Relaxed structures: Nb2W2S5Se3

In Nb2W2S5Se3, one S atom in 10 (site 2 of 5) was replaced by P, Cl or As. All runs used one cell of 24 atoms, in which the atoms and the lattice relaxed.

P substituting for S (site 2 of 5) in Nb2W2S5Se3 (Pm), 1 in 10, relaxed in r2SCAN+D3(BJ):
24
Lattice="0 -6.6239 0 -5.7443 3.3119 0.0355 0.0753 -3.3119 -12.436" pbc="T T T"
S -4.805 -4.968 -10.964
S -4.805 -1.656 -10.964
S -1.865 -6.624 -10.936
S -1.87 -3.312 -10.943
W -0.9 -8.28 -9.459
W -0.9 -4.968 -9.459
Nb -3.848 -6.624 -9.445
Nb -3.851 -3.312 -9.445
Se -1.86 -6.624 -7.782
Se -1.86 -3.312 -7.786
Se -4.78 -4.97 -7.711
Se -4.78 -1.654 -7.711
Se -3.742 -3.312 -4.722
Se -3.755 0 -4.654
S -0.949 -4.945 -4.519
S -0.949 -1.679 -4.519
W -1.883 -3.312 -2.988
W -1.812 0 -2.98
Nb -4.739 -1.72 -2.948
Nb -4.739 1.72 -2.948
P -3.728 0 -1.574
S -0.95 -4.943 -1.465
S -0.95 -1.681 -1.465
S -3.705 -3.312 -1.419

P substituting for S (site 2 of 5) in Nb2W2S5Se3 (Pm), 1 in 10, relaxed in rVV10:
24
Lattice="0 -6.7221 0 -5.8234 3.361 0.0445 0.0952 -3.361 -12.5364" pbc="T T T"
S -4.863 -5.043 -11.053
S -4.863 -1.679 -11.053
S -1.884 -6.722 -11.035
S -1.889 -3.361 -11.043
W -0.908 -8.402 -9.537
Nb -3.887 -6.722 -9.519
W -0.908 -5.042 -9.537
Nb -3.891 -3.361 -9.519
Se -1.875 -6.722 -7.819
Se -4.833 -5.043 -7.75
Se -1.876 -3.361 -7.825
Se -4.833 -1.679 -7.75
Se -3.789 -3.361 -4.762
Se -3.802 0 -4.706
S -0.952 -5.021 -4.569
S -0.952 -1.701 -4.569
W -1.883 -3.361 -3.011
Nb -4.804 -1.737 -2.96
W -1.827 0 -3.004
Nb -4.804 1.737 -2.96
P -3.768 0 -1.571
S -0.953 -5.021 -1.46
S -0.953 -1.701 -1.46
S -3.744 -3.361 -1.43

Cl substituting for S (site 2 of 5) in Nb2W2S5Se3 (Pm), 1 in 10, relaxed in r2SCAN+D3(BJ):
24
Lattice="0 -6.5868 0 -5.7227 3.2934 -0.0021 -0.0044 -3.2934 -12.4956" pbc="T T T"
S -1.883 -6.587 -10.982
S -4.809 -4.942 -11.028
S -1.881 -3.293 -10.979
S -4.809 -1.644 -11.028
W -0.928 -8.231 -9.489
Nb -3.861 -6.587 -9.499
W -0.928 -4.943 -9.489
Nb -3.862 -3.293 -9.501
Se -1.895 -6.587 -7.813
Se -4.801 -4.941 -7.768
Se -1.894 -3.293 -7.816
Se -4.801 -1.646 -7.768
Se -3.794 -3.293 -4.759
Se -3.784 0 -4.709
S -0.972 -4.951 -4.573
S -0.972 -1.636 -4.573
W -1.898 -3.293 -3.054
Nb -4.788 -1.672 -3.044
W -1.863 0 -3.048
Nb -4.788 1.672 -3.044
S -0.989 -4.937 -1.513
S -3.768 -3.293 -1.527
S -0.989 -1.65 -1.513
Cl -3.768 0 -1.454

Cl substituting for S (site 2 of 5) in Nb2W2S5Se3 (Pm), 1 in 10, relaxed in rVV10:
24
Lattice="0 -6.6798 0 -5.8027 3.3399 -0.0024 -0.0051 -3.3399 -12.605" pbc="T T T"
S -1.908 -6.68 -11.097
S -4.874 -5.012 -11.137
S -1.905 -3.34 -11.094
S -4.874 -1.667 -11.137
W -0.946 -8.347 -9.58
Nb -3.906 -6.68 -9.591
W -0.946 -5.013 -9.58
Nb -3.908 -3.34 -9.593
Se -1.921 -6.68 -7.864
Se -1.921 -3.34 -7.868
Se -4.865 -5.01 -7.828
Se -4.865 -1.669 -7.828
Se -3.85 -3.34 -4.816
Se -3.841 0 -4.762
S -0.986 -5.021 -4.621
S -0.986 -1.659 -4.621
W -1.926 -3.34 -3.076
Nb -4.86 -1.699 -3.065
W -1.887 0 -3.07
Nb -4.86 1.699 -3.065
S -1.004 -5.007 -1.509
S -3.824 -3.34 -1.526
S -1.004 -1.673 -1.509
Cl -3.826 0 -1.452

As substituting for S (site 2 of 5) in Nb2W2S5Se3 (Pm), 1 in 10, relaxed in r2SCAN+D3(BJ):
24
Lattice="0 -6.6143 0 -5.7271 3.3072 0.0413 0.0888 -3.3072 -12.535" pbc="T T T"
S -1.86 -6.614 -11.011
S -4.787 -4.958 -11.025
S -1.864 -3.307 -11.005
S -4.787 -1.656 -11.025
W -0.9 -8.262 -9.527
Nb -3.831 -6.614 -9.511
W -0.9 -4.966 -9.527
Nb -3.835 -3.307 -9.5
Se -1.851 -6.614 -7.843
Se -4.764 -4.962 -7.773
Se -1.849 -3.307 -7.845
Se -4.764 -1.652 -7.773
Se -3.741 0 -4.78
Se -3.73 -3.307 -4.731
S -0.93 -4.969 -4.552
S -0.93 -1.645 -4.552
W -1.834 -3.307 -3.039
Nb -4.669 -1.607 -3.008
W -1.911 0 -3.035
Nb -4.669 1.607 -3.008
S -0.922 -4.972 -1.533
S -3.702 -3.307 -1.527
S -0.922 -1.642 -1.533
As -3.706 0 -1.259

As substituting for S (site 2 of 5) in Nb2W2S5Se3 (Pm), 1 in 10, relaxed in rVV10:
24
Lattice="0 -6.7045 0 -5.8082 3.3523 0.0349 0.0753 -3.3523 -12.6523" pbc="T T T"
S -1.885 -6.705 -11.129
S -4.851 -5.025 -11.14
S -1.888 -3.352 -11.119
S -4.851 -1.679 -11.14
W -0.916 -8.373 -9.619
Nb -3.88 -6.705 -9.607
W -0.916 -5.036 -9.619
Nb -3.884 -3.352 -9.593
Se -1.88 -6.705 -7.897
Se -1.877 -3.352 -7.899
Se -4.832 -5.03 -7.836
Se -4.832 -1.674 -7.836
Se -3.802 -3.352 -4.8
Se -3.81 0 -4.84
S -0.958 -5.037 -4.612
S -0.958 -1.667 -4.612
W -1.864 -3.352 -3.075
W -1.942 0 -3.064
Nb -4.765 -1.632 -3.046
Nb -4.765 1.632 -3.046
S -0.949 -5.038 -1.538
S -3.77 -3.352 -1.55
S -0.949 -1.667 -1.538
As -3.774 0 -1.254
